Relaxed structures: Ti2Pd3Te8Se2

In Ti2Pd3Te8Se2, one Ti atom in 6 (next to 3 Se and 3 Te) was replaced by Zr or Nb. All runs used one cell of 45 atoms, in which the atoms and the lattice relaxed.

Ti2Pd3Te8Se2 (P3m1), relaxed in HSE06+D3(BJ):
{"group": "P3m1", "cell": {"a": 3.839, "c": 27.229}, "sites": [["Pd", "1a", 0, 0, 0.202], ["Pd", "1a", 0, 0, 0.3927], ["Pd", "1a", 0, 0, 0.8077], ["Se", "1b", "1/3", "2/3", 0.9455], ["Se", "1c", "2/3", "1/3", 0.8531], ["Te", "1b", "1/3", "2/3", 0.1498], ["Te", "1b", "1/3", "2/3", 0.3407], ["Te", "1b", "1/3", "2/3", 0.5418], ["Te", "1b", "1/3", "2/3", 0.7577], ["Te", "1c", "2/3", "1/3", 0.0545], ["Te", "1c", "2/3", "1/3", 0.2541], ["Te", "1c", "2/3", "1/3", 0.445], ["Te", "1c", "2/3", "1/3", 0.6614], ["Ti", "1a", 0, 0, 0.6016], ["Ti", "1a", 0, 0, 0.9923]]}

Zr substituting for Ti (next to 3 Se and 3 Te) in Ti2Pd3Te8Se2 (P3m1), 1 in 6, relaxed in r2SCAN+D3(BJ):
{"group": "P31m", "cell": {"a": 6.77, "c": 28.641}, "sites": [["Pd", "1a", 0, 0, 0.2046], ["Pd", "1a", 0, 0, 0.392], ["Pd", "1a", 0, 0, 0.8061], ["Pd", "2b", "1/3", "2/3", 0.2043], ["Pd", "2b", "1/3", "2/3", 0.392], ["Pd", "2b", "1/3", "2/3", 0.8063], ["Se", "3c", 0, 0.3328, 0.8498], ["Se", "3c", 0, 0.6502, 0.9463], ["Te", "3c", 0, 0.3332, 0.6582], ["Te", "3c", 0, 0.3332, 0.4421], ["Te", "3c", 0, 0.3335, 0.2544], ["Te", "3c", 0, 0.3402, 0.0537], ["Te", "3c", 0, 0.6665, 0.7586], ["Te", "3c", 0, 0.6666, 0.5442], ["Te", "3c", 0, 0.6667, 0.3421], ["Te", "3c", 0, 0.6674, 0.1544], ["Ti", "1a", 0, 0, 0.6011], ["Ti", "2b", "1/3", "2/3", 0.6011], ["Ti", "2b", "1/3", "2/3", 0.9936], ["Zr", "1a", 0, 0, 0.9901]]}

Zr substituting for Ti (next to 3 Se and 3 Te) in Ti2Pd3Te8Se2 (P3m1), 1 in 6, relaxed in rVV10:
{"group": "P31m", "cell": {"a": 6.898, "c": 28.996}, "sites": [["Pd", "1a", 0, 0, 0.1927], ["Pd", "1a", 0, 0, 0.6065], ["Pd", "1a", 0, 0, 0.7976], ["Pd", "2b", "1/3", "2/3", 0.1926], ["Pd", "2b", "1/3", "2/3", 0.6065], ["Pd", "2b", "1/3", "2/3", 0.7979], ["Se", "3c", 0, 0.3495, 0.0549], ["Se", "3c", 0, 0.6672, 0.1486], ["Te", "3c", 0, 0.3326, 0.8483], ["Te", "3c", 0, 0.3333, 0.6571], ["Te", "3c", 0, 0.3334, 0.4548], ["Te", "3c", 0, 0.3334, 0.2408], ["Te", "3c", 0, 0.6602, 0.9478], ["Te", "3c", 0, 0.6665, 0.747], ["Te", "3c", 0, 0.6667, 0.5559], ["Te", "3c", 0, 0.6668, 0.3409], ["Ti", "1a", 0, 0, 0.3979], ["Ti", "2b", "1/3", "2/3", 0.0079], ["Ti", "2b", "1/3", "2/3", 0.3978], ["Zr", "1a", 0, 0, 0.0114]]}

Zr substituting for Ti (next to 3 Se and 3 Te) in Ti2Pd3Te8Se2 (P3m1), 1 in 6, relaxed in HSE06+D3(BJ):
{"group": "P31m", "cell": {"a": 6.671, "c": 27.261}, "sites": [["Pd", "1a", 0, 0, 0.194], ["Pd", "1a", 0, 0, 0.6068], ["Pd", "1a", 0, 0, 0.7962], ["Pd", "2b", "1/3", "2/3", 0.1936], ["Pd", "2b", "1/3", "2/3", 0.6068], ["Pd", "2b", "1/3", "2/3", 0.7967], ["Se", "3c", 0, 0.3532, 0.0563], ["Se", "3c", 0, 0.6677, 0.1487], ["Te", "3c", 0, 0.3321, 0.8483], ["Te", "3c", 0, 0.3333, 0.6585], ["Te", "3c", 0, 0.3334, 0.4585], ["Te", "3c", 0, 0.3337, 0.2434], ["Te", "3c", 0, 0.6607, 0.9437], ["Te", "3c", 0, 0.6663, 0.7447], ["Te", "3c", 0, 0.6668, 0.5549], ["Te", "3c", 0, 0.6669, 0.3394], ["Ti", "1a", 0, 0, 0.399], ["Ti", "2b", "1/3", "2/3", 0.0061], ["Ti", "2b", "1/3", "2/3", 0.3989], ["Zr", "1a", 0, 0, 0.0106]]}

Nb substituting for Ti (next to 3 Se and 3 Te) in Ti2Pd3Te8Se2 (P3m1), 1 in 6, relaxed in r2SCAN+D3(BJ):
{"group": "P31m", "cell": {"a": 6.737, "c": 28.695}, "sites": [["Nb", "1a", 0, 0, 0.0083], ["Pd", "1a", 0, 0, 0.1923], ["Pd", "1a", 0, 0, 0.6086], ["Pd", "1a", 0, 0, 0.7966], ["Pd", "2b", "1/3", "2/3", 0.1925], ["Pd", "2b", "1/3", "2/3", 0.6086], ["Pd", "2b", "1/3", "2/3", 0.7968], ["Se", "3c", 0, 0.3372, 0.0536], ["Se", "3c", 0, 0.6659, 0.1486], ["Te", "3c", 0, 0.3326, 0.8471], ["Te", "3c", 0, 0.333, 0.2403], ["Te", "3c", 0, 0.3333, 0.6588], ["Te", "3c", 0, 0.3334, 0.4554], ["Te", "3c", 0, 0.6655, 0.9471], ["Te", "3c", 0, 0.6664, 0.7464], ["Te", "3c", 0, 0.6666, 0.5582], ["Te", "3c", 0, 0.6667, 0.3411], ["Ti", "1a", 0, 0, 0.3983], ["Ti", "2b", "1/3", "2/3", 0.007], ["Ti", "2b", "1/3", "2/3", 0.3983]]}

Nb substituting for Ti (next to 3 Se and 3 Te) in Ti2Pd3Te8Se2 (P3m1), 1 in 6, relaxed in rVV10:
{"group": "P31m", "cell": {"a": 6.866, "c": 29.073}, "sites": [["Nb", "1a", 0, 0, 0.9903], ["Pd", "1a", 0, 0, 0.2015], ["Pd", "1a", 0, 0, 0.3931], ["Pd", "1a", 0, 0, 0.8085], ["Pd", "2b", "1/3", "2/3", 0.2013], ["Pd", "2b", "1/3", "2/3", 0.3931], ["Pd", "2b", "1/3", "2/3", 0.8083], ["Se", "3c", 0, 0.3343, 0.8526], ["Se", "3c", 0, 0.663, 0.9452], ["Te", "3c", 0, 0.3333, 0.6596], ["Te", "3c", 0, 0.3334, 0.444], ["Te", "3c", 0, 0.3336, 0.2525], ["Te", "3c", 0, 0.3347, 0.0515], ["Te", "3c", 0, 0.6666, 0.5455], ["Te", "3c", 0, 0.6667, 0.3422], ["Te", "3c", 0, 0.667, 0.76], ["Te", "3c", 0, 0.6674, 0.1505], ["Ti", "1a", 0, 0, 0.6025], ["Ti", "2b", "1/3", "2/3", 0.6026], ["Ti", "2b", "1/3", "2/3", 0.9915]]}

Nb substituting for Ti (next to 3 Se and 3 Te) in Ti2Pd3Te8Se2 (P3m1), 1 in 6, relaxed in HSE06+D3(BJ):
{"group": "P31m", "cell": {"a": 6.635, "c": 27.296}, "sites": [["Nb", "1a", 0, 0, 0.0075], ["Pd", "1a", 0, 0, 0.1922], ["Pd", "1a", 0, 0, 0.6075], ["Pd", "1a", 0, 0, 0.7978], ["Pd", "2b", "1/3", "2/3", 0.1923], ["Pd", "2b", "1/3", "2/3", 0.6073], ["Pd", "2b", "1/3", "2/3", 0.7981], ["Se", "3c", 0, 0.3401, 0.0561], ["Se", "3c", 0, 0.666, 0.1469], ["Te", "3c", 0, 0.3323, 0.8502], ["Te", "3c", 0, 0.3331, 0.2423], ["Te", "3c", 0, 0.3334, 0.6595], ["Te", "3c", 0, 0.3335, 0.4581], ["Te", "3c", 0, 0.6656, 0.9444], ["Te", "3c", 0, 0.6663, 0.7457], ["Te", "3c", 0, 0.6668, 0.555], ["Te", "3c", 0, 0.6668, 0.3387], ["Ti", "1a", 0, 0, 0.3985], ["Ti", "2b", "1/3", "2/3", 0.007], ["Ti", "2b", "1/3", "2/3", 0.3984]]}
